Relaxed structures: Sc3RhIn3Sn2

One point defect at a time was put into Sc3RhIn3Sn2: Rh-on-Sc antisite; Rh-on-In antisite; Sn vacancy. The perfect cell has 27 atoms. Its lattice was held, and the atoms relaxed.

Sc3RhIn3Sn2 (P31m), relaxed in r2SCAN:
{"group": "P31m", "cell": {"a": 7.36, "c": 4.203}, "sites": [["In", "3c", 0, 0.2397, 0.4997], ["Rh", "1a", 0, 0, 0.9999], ["Sc", "3c", 0, 0.6137, 0.0001], ["Sn", "2b", "1/3", "2/3", 0.5004]]}

Sc3RhIn3Sn2 (P31m), relaxed in PBEsol:
{"group": "P31m", "cell": {"a": 7.313, "c": 4.142}, "sites": [["In", "3c", 0, 0.2412, 0.4998], ["Rh", "1a", 0, 0, 0.9999], ["Sc", "3c", 0, 0.6116, 0.0001], ["Sn", "2b", "1/3", "2/3", 0.5003]]}

Sc3RhIn3Sn2 (P31m), relaxed in r2SCAN+rVV10:
{"group": "P31m", "cell": {"a": 7.33, "c": 4.185}, "sites": [["In", "3c", 0, 0.2401, 0.4997], ["Rh", "1a", 0, 0, 0.9999], ["Sc", "3c", 0, 0.6124, 0.0001], ["Sn", "2b", "1/3", "2/3", 0.5003]]}

A neutral Rh-on-Sc antisite in Sc3RhIn3Sn2 (P31m), 27-atom cell, relaxed in r2SCAN:
27
Lattice="7.3597 0 4.2034 -3.6799 6.3737 4.2034 -3.6799 -6.3737 4.2034" pbc="T T T"
In -0.869 1.505 2.089
In -0.818 -1.552 2.169
In 1.754 -0.068 2.169
Sc -2.229 -3.932 4.237
Sc -2.874 -0.014 4.217
Rh -0.004 0.006 4.25
Sc 4.52 -0.036 4.237
Sc 1.449 2.482 4.217
Sc -2.225 3.853 4.222
Rh -3.635 6.296 4.217
Sc 1.41 -2.441 4.478
Sn -0.074 -4.325 6.331
Sn -3.691 -2.149 6.26
Sn 3.783 -2.098 6.331
In -0.9 1.558 6.299
Sn 3.707 2.122 6.26
In -0.925 -1.485 6.4
In 1.749 0.059 6.4
Sn -3.681 2.099 6.353
Sn 0.023 4.237 6.353
In 2.769 -4.797 6.474
Rh 1.388 -2.404 7.414
Sc -2.877 0.004 8.46
Rh -0.101 0.175 8.461
Sc 1.435 2.494 8.46
In -0.836 -1.542 10.436
In 1.753 -0.047 10.436

A neutral Rh-on-Sc antisite in Sc3RhIn3Sn2 (P31m), 27-atom cell, relaxed in PBEsol:
27
Lattice="7.3131 0 4.142 -3.6565 6.3333 4.142 -3.6565 -6.3333 4.142" pbc="T T T"
In -0.851 1.473 2.046
In -0.847 -1.559 2.115
In 1.774 -0.045 2.115
Sc -2.833 -0.005 4.145
Sc 1.421 2.451 4.145
Sc -2.207 3.822 4.14
Rh -3.596 6.228 4.134
Sc -2.166 -3.912 4.184
Sc 4.471 -0.081 4.184
Rh 0.02 -0.035 4.182
Sc 1.432 -2.481 4.322
Sn -3.679 -2.149 6.115
Sn 3.7 2.112 6.115
In -0.903 1.564 6.157
Sn -3.668 2.085 6.23
Sn 0.028 4.219 6.23
Sn -0.018 -4.234 6.302
Sn 3.676 -2.102 6.302
In -0.903 -1.492 6.32
In 1.743 0.036 6.32
In 2.751 -4.765 6.414
Rh 1.337 -2.316 7.675
Sc -2.899 0.032 8.32
Rh -0.13 0.226 8.323
Sc 1.421 2.526 8.32
In -0.824 -1.542 10.236
In 1.748 -0.057 10.236

A neutral Rh-on-Sc antisite in Sc3RhIn3Sn2 (P31m), 27-atom cell, relaxed in r2SCAN+rVV10:
27
Lattice="7.3305 0 4.1845 -3.6652 6.3484 4.1845 -3.6652 -6.3484 4.1845" pbc="T T T"
In -0.829 -1.549 2.149
In 1.756 -0.056 2.149
In -0.863 1.495 2.074
Sc -2.206 -3.91 4.221
Sc -2.864 -0.012 4.194
Rh 0.004 -0.007 4.226
Sc 4.489 -0.045 4.221
Sc 1.443 2.474 4.194
Sc -2.212 3.832 4.198
Rh -3.616 6.263 4.19
Sc 1.417 -2.454 4.415
Sn -3.677 -2.143 6.22
Sn 3.695 2.113 6.22
Sn -0.052 -4.284 6.319
Sn 3.736 -2.097 6.319
In -0.896 1.553 6.255
Sn -3.668 2.092 6.316
Sn 0.023 4.223 6.316
In -0.909 -1.487 6.373
In 1.743 0.044 6.373
In 2.757 -4.776 6.455
Rh 1.372 -2.377 7.517
Sc -2.881 0.011 8.416
Rh -0.108 0.186 8.419
Sc 1.431 2.5 8.416
In -0.831 -1.539 10.377
In 1.748 -0.05 10.377

A neutral Rh-on-In antisite in Sc3RhIn3Sn2 (P31m), 27-atom cell, relaxed in r2SCAN:
27
Lattice="7.3597 0 4.2034 -3.6799 6.3737 4.2034 -3.6799 -6.3737 4.2034" pbc="T T T"
Rh -0.943 1.634 1.844
In -0.919 -1.335 2.106
In 1.616 0.128 2.106
Sc 1.378 -2.387 4.222
Sc -2.789 0.054 4.205
Sc 1.348 2.442 4.205
Sc -2.221 3.848 4.216
Sc -2.438 -4.006 4.29
Rh 0.012 -0.02 4.265
Sc 4.688 0.109 4.29
Sn 0.002 -4.26 6.314
Sn -3.697 -2.247 6.345
Sn 3.688 -2.132 6.314
In -0.907 -1.54 6.335
In 1.787 0.015 6.335
In -0.9 1.559 6.332
Sn 3.794 2.078 6.345
Sn -3.722 2.19 6.355
Sn -0.035 4.318 6.355
Sc 1.51 -2.615 8.443
Sc -2.914 -0.017 8.397
Rh -0.003 0.006 8.399
Sc 1.472 2.515 8.397
In -0.873 -1.621 10.426
In 1.84 -0.055 10.426
In -0.86 1.489 10.482
Rh 0.087 -0.151 12.49

A neutral Rh-on-In antisite in Sc3RhIn3Sn2 (P31m), 27-atom cell, relaxed in PBEsol:
27
Lattice="7.3131 0 4.142 -3.6565 6.3333 4.142 -3.6565 -6.3333 4.142" pbc="T T T"
Rh -0.911 1.577 1.904
In -0.913 -1.361 2.079
In 1.635 0.11 2.079
Sc -2.779 0.059 4.133
Sc 1.338 2.437 4.133
Sc -2.391 -3.966 4.22
Sc 1.378 -2.387 4.164
Rh 0.008 -0.013 4.202
Sc 4.63 0.088 4.22
Sc -2.211 3.83 4.162
Sn 0.001 -4.232 6.222
Sn -3.696 -2.25 6.236
Sn 3.664 -2.117 6.222
In -0.92 -1.537 6.235
In 1.791 0.028 6.235
In -0.901 1.561 6.242
Sn 3.796 2.076 6.236
Sn -3.7 2.171 6.258
Sn -0.03 4.29 6.258
Sc 1.475 -2.554 8.291
Sc -2.902 -0.02 8.266
Rh -0.002 0.004 8.274
Sc 1.469 2.503 8.266
In -0.87 -1.613 10.278
In 1.832 -0.053 10.278
In -0.862 1.494 10.335
Rh 0.073 -0.126 12.321

A neutral Rh-on-In antisite in Sc3RhIn3Sn2 (P31m), 27-atom cell, relaxed in r2SCAN+rVV10:
27
Lattice="7.3305 0 4.1845 -3.6652 6.3484 4.1845 -3.6652 -6.3484 4.1845" pbc="T T T"
Rh -0.933 1.616 1.861
In -0.915 -1.338 2.097
In 1.616 0.124 2.097
Sc 1.378 -2.387 4.205
Rh 0.01 -0.017 4.246
Sc -2.785 0.054 4.184
Sc 1.346 2.439 4.184
Sc -2.21 3.828 4.197
Sc -2.412 -3.981 4.267
Sc 4.654 0.098 4.267
Sn 0.002 -4.242 6.287
Sn -3.686 -2.24 6.311
Sn 3.673 -2.123 6.287
In -0.907 -1.535 6.305
In 1.783 0.018 6.305
In -0.898 1.556 6.305
Sn 3.783 2.072 6.311
Sn -3.708 2.181 6.325
Sn -0.035 4.302 6.325
Sc 1.498 -2.594 8.398
Sc -2.91 -0.017 8.357
Rh -0.003 0.006 8.361
Sc 1.47 2.512 8.357
In -0.871 -1.615 10.38
In 1.834 -0.053 10.38
In -0.858 1.486 10.439
Rh 0.085 -0.147 12.437

A neutral Sn vacancy in Sc3RhIn3Sn2 (P31m), 27-atom cell, relaxed in r2SCAN:
{"group": "R3", "cell": {"a": 12.747, "c": 12.61}, "sites": [["In", "9b", 0.151, 0.4145, 0.8329], ["In", "9b", 0.1609, 0.4109, 0.5017], ["In", "9b", 0.1782, 0.4433, 0.1659], ["Rh", "9b", 0.0044, 0.3356, 0.3332], ["Sc", "9b", 0.0741, 0.8682, 0.3353], ["Sc", "9b", 0.075, 0.8684, 0.6657], ["Sc", "9b", 0.079, 0.8722, 0.999], ["Sn", "3a", 0, 0, 0.1712], ["Sn", "3a", 0, 0, 0.8273], ["Sn", "9b", 0.0013, 0.6733, 0.1667]]}

A neutral Sn vacancy in Sc3RhIn3Sn2 (P31m), 27-atom cell, relaxed in PBEsol:
{"group": "R3", "cell": {"a": 12.667, "c": 12.426}, "sites": [["In", "9b", 0.1525, 0.4146, 0.8322], ["In", "9b", 0.1619, 0.4112, 0.5027], ["In", "9b", 0.1788, 0.4444, 0.1659], ["Rh", "9b", 0.0056, 0.3351, 0.3333], ["Sc", "9b", 0.0722, 0.8675, 0.3348], ["Sc", "9b", 0.0725, 0.8676, 0.6664], ["Sc", "9b", 0.0781, 0.8714, 0.9987], ["Sn", "3a", 0, 0, 0.1702], ["Sn", "3a", 0, 0, 0.8285], ["Sn", "9b", 0.0019, 0.6736, 0.1666]]}

A neutral Sn vacancy in Sc3RhIn3Sn2 (P31m), 27-atom cell, relaxed in r2SCAN+rVV10:
{"group": "R3", "cell": {"a": 12.697, "c": 12.554}, "sites": [["In", "9b", 0.1513, 0.4144, 0.4993], ["In", "9b", 0.1611, 0.4109, 0.1687], ["In", "9b", 0.1784, 0.4436, 0.8326], ["Rh", "9b", 0.0047, 0.3354, 0.9999], ["Sc", "9b", 0.073, 0.8681, 0.0021], ["Sc", "9b", 0.0735, 0.8682, 0.3323], ["Sc", "9b", 0.0783, 0.8718, 0.6656], ["Sn", "3a", 0, 0, 0.4945], ["Sn", "3a", 0, 0, 0.8375], ["Sn", "9b", 0.0013, 0.6734, 0.8334]]}
